Relaxed structures: MgSe

In MgSe, a fraction x of the Se atoms was replaced by Te. Every composition used one cell of 8 atoms with 4 of these sites, and the atoms and the lattice relaxed.

MgSe (Fm-3m), relaxed in r2SCAN-L (VASP):
{"group": "Fm-3m", "cell": {"a": 5.442}, "sites": [["Mg", "4a", 0, 0, 0], ["Se", "4b", 0, 0, 0.5]]}

MgSe (Fm-3m), relaxed in BLYP+D3(BJ) (SIESTA):
{"group": "Fm-3m", "cell": {"a": 5.411}, "sites": [["Mg", "4a", 0, 0, 0], ["Se", "4b", 0, 0, 0.5]]}

Mg4TeSe3 (Pm-3m), relaxed in r2SCAN (VASP):
{"group": "Pm-3m", "cell": {"a": 5.601}, "sites": [["Mg", "1a", 0, 0, 0], ["Mg", "3c", 0, 0.5, 0.5], ["Se", "3d", 0, 0, 0.5], ["Te", "1b", 0.5, 0.5, 0.5]]}

Mg4TeSe3 (Pm-3m), relaxed in LDA (Quantum ESPRESSO):
{"group": "Pm-3m", "cell": {"a": 5.517}, "sites": [["Mg", "1a", 0, 0, 0], ["Mg", "3c", 0, 0.5, 0.5], ["Se", "3d", 0, 0, 0.5], ["Te", "1b", 0.5, 0.5, 0.5]]}

Mg4TeSe3 (Pm-3m), relaxed in r2SCAN-L (VASP):
{"group": "Pm-3m", "cell": {"a": 5.583}, "sites": [["Mg", "1a", 0, 0, 0], ["Mg", "3c", 0, 0.5, 0.5], ["Se", "3d", 0, 0, 0.5], ["Te", "1b", 0.5, 0.5, 0.5]]}

Mg4TeSe3 (Pm-3m), relaxed in BLYP+D3(BJ) (SIESTA):
{"group": "Pm-3m", "cell": {"a": 5.541}, "sites": [["Mg", "1a", 0, 0, 0], ["Mg", "3c", 0, 0.5, 0.5], ["Se", "3d", 0, 0, 0.5], ["Te", "1b", 0.5, 0.5, 0.5]]}

Mg2TeSe (P4/mmm), relaxed in r2SCAN (VASP):
{"group": "P4/mmm", "cell": {"a": 4.053, "c": 5.711}, "sites": [["Mg", "1a", 0, 0, 0], ["Mg", "1d", 0.5, 0.5, 0.5], ["Se", "1c", 0.5, 0.5, 0], ["Te", "1b", 0, 0, 0.5]]}

Mg2TeSe (P4/mmm), relaxed in r2SCAN-L (VASP):
{"group": "P4/mmm", "cell": {"a": 4.037, "c": 5.689}, "sites": [["Mg", "1a", 0, 0, 0], ["Mg", "1d", 0.5, 0.5, 0.5], ["Se", "1c", 0.5, 0.5, 0], ["Te", "1b", 0, 0, 0.5]]}

Mg2TeSe (P4/mmm), relaxed in BLYP+D3(BJ) (SIESTA):
{"group": "P4/mmm", "cell": {"a": 4.006, "c": 5.645}, "sites": [["Mg", "1a", 0, 0, 0], ["Mg", "1d", 0.5, 0.5, 0.5], ["Se", "1c", 0.5, 0.5, 0], ["Te", "1b", 0, 0, 0.5]]}

Mg4Te3Se (Pm-3m), relaxed in r2SCAN (VASP):
{"group": "Pm-3m", "cell": {"a": 5.839}, "sites": [["Mg", "1b", 0.5, 0.5, 0.5], ["Mg", "3d", 0, 0, 0.5], ["Se", "1a", 0, 0, 0], ["Te", "3c", 0, 0.5, 0.5]]}

Mg4Te3Se (Pm-3m), relaxed in r2SCAN-L (VASP):
{"group": "Pm-3m", "cell": {"a": 5.81}, "sites": [["Mg", "1b", 0.5, 0.5, 0.5], ["Mg", "3d", 0, 0, 0.5], ["Se", "1a", 0, 0, 0], ["Te", "3c", 0, 0.5, 0.5]]}

Mg4Te3Se (Pm-3m), relaxed in BLYP+D3(BJ) (SIESTA):
{"group": "Pm-3m", "cell": {"a": 5.765}, "sites": [["Mg", "1b", 0.5, 0.5, 0.5], ["Mg", "3d", 0, 0, 0.5], ["Se", "1a", 0, 0, 0], ["Te", "3c", 0, 0.5, 0.5]]}

MgTe (Fm-3m), relaxed in BLYP+D3(BJ) (SIESTA):
{"group": "Fm-3m", "cell": {"a": 5.868}, "sites": [["Mg", "4a", 0, 0, 0], ["Te", "4b", 0, 0, 0.5]]}
